Relaxed structures: CaThI6

Sheets with different numbers of (010) layers were taken from layered CaThI6, stacked as in the bulk. Indices refer to the conventional cell of the ordered crystal (C2/m). Each sheet stands free in vacuum, and its atoms and in-plane lattice relaxed.

CaThI6 (C2/m), relaxed in rVV10:
{"group": "C2/m", "cell": {"a": 7.636, "b": 12.773, "c": 7.623, "beta": 108.95}, "sites": [["Ca", "2a", 0, 0, 0], ["I", "4i", 0.2499, 0.5, 0.2554], ["I", "8j", 0.2469, 0.3283, 0.751], ["Th", "2d", 0, 0.5, 0.5]]}

A sheet of CaThI6 (C2/m), 1 layer, unstable to distortion according to a learned potential, relaxed in r2SCAN+D3(BJ):
8
Lattice="7.6163 0.0368 0 -2.4428 7.214 0 0 0 17.3859" pbc="T T F"
I 1.307 1.832 6.529
I 3.866 5.419 6.529
Ca 0 0 8.693
I 5.064 1.858 8.693
Th 2.587 3.625 8.693
I 0.109 5.393 8.693
I 1.307 1.832 10.857
I 3.866 5.419 10.857

A sheet of CaThI6 (C2/m), 1 layer, unstable to distortion according to a learned potential, relaxed in rVV10:
8
Lattice="7.6281 0.0151 0 -2.4671 7.2181 0 0 0 17.3859" pbc="T T F"
I 1.297 1.818 6.501
I 3.864 5.416 6.501
Ca 0 0 8.693
I 5.077 1.835 8.693
Th 2.58 3.617 8.693
I 0.084 5.398 8.693
I 1.297 1.818 10.885
I 3.864 5.416 10.885

A sheet of CaThI6 (C2/m), 2 layers, relaxed in r2SCAN+D3(BJ):
16
Lattice="7.6103 0.0316 0 -2.4458 7.2161 0 0 0 23.774" pbc="T T F"
I 1.296 1.834 6.467
I 3.869 5.414 6.467
Ca 0 0 8.634
I 5.052 1.844 8.641
Th 2.582 3.624 8.627
I 0.113 5.404 8.641
I 1.289 1.844 10.789
I 3.876 5.404 10.789
I 5.098 1.796 12.985
I 0.066 5.452 12.985
Th 3.805 0.016 15.147
I 1.336 1.795 15.133
Ca -1.223 3.608 15.14
I 3.829 5.452 15.133
I 5.091 1.806 17.307
I 0.073 5.442 17.307

A sheet of CaThI6 (C2/m), 2 layers, relaxed in rVV10:
16
Lattice="7.6228 0.0068 0 -2.4733 7.2206 0 0 0 23.774" pbc="T T F"
I 1.284 1.819 6.488
I 3.865 5.408 6.488
Ca 0 0 8.685
I 5.063 1.818 8.679
Th 2.575 3.614 8.678
I 0.087 5.41 8.679
I 1.277 1.831 10.875
I 3.872 5.397 10.875
I 5.109 1.786 12.899
I 0.04 5.441 12.899
Th 3.811 0.003 15.096
I 1.323 1.799 15.095
Ca -1.237 3.61 15.089
I 3.826 5.428 15.095
I 5.102 1.798 17.286
I 0.047 5.429 17.286

A sheet of CaThI6 (C2/m), 3 layers, relaxed in r2SCAN+D3(BJ):
24
Lattice="7.6128 0.0326 0 -2.4456 7.2199 0 0 0 30.1621" pbc="T T F"
I 1.296 1.833 6.456
I 3.871 5.419 6.456
Ca 0 0 8.623
I 5.053 1.846 8.623
Th 2.584 3.626 8.612
I 0.114 5.406 8.623
I 1.29 1.846 10.773
I 3.877 5.406 10.773
I 5.106 1.798 12.928
I 0.061 5.454 12.928
Th 3.806 0.016 15.081
I 1.342 1.804 15.081
Ca -1.223 3.61 15.081
I 3.825 5.448 15.081
I 5.106 1.798 17.234
I 0.061 5.454 17.234
I 1.29 1.846 19.389
I 3.877 5.406 19.389
Ca 0 0 21.539
I 5.053 1.846 21.539
Th 2.584 3.626 21.55
I 0.114 5.406 21.539
I 1.296 1.833 23.706
I 3.871 5.419 23.706

A sheet of CaThI6 (C2/m), 3 layers, relaxed in rVV10:
24
Lattice="7.6217 0.004 0 -2.4755 7.2204 0 0 0 30.1621" pbc="T T F"
I 1.282 1.818 6.478
I 3.864 5.406 6.478
Ca 0 0 8.676
I 5.061 1.816 8.67
Th 2.573 3.612 8.669
I 0.085 5.409 8.67
I 1.276 1.83 10.867
I 3.87 5.394 10.867
I 5.112 1.785 12.888
I 0.034 5.439 12.888
Th 3.811 0.002 15.081
I 1.327 1.806 15.081
Ca -1.238 3.61 15.081
I 3.819 5.418 15.081
I 5.112 1.785 17.274
I 0.034 5.439 17.274
I 1.276 1.83 19.295
I 3.87 5.394 19.295
Ca 0 0 21.486
I 5.061 1.816 21.493
Th 2.573 3.612 21.493
I 0.085 5.409 21.493
I 1.282 1.818 23.684
I 3.864 5.406 23.684
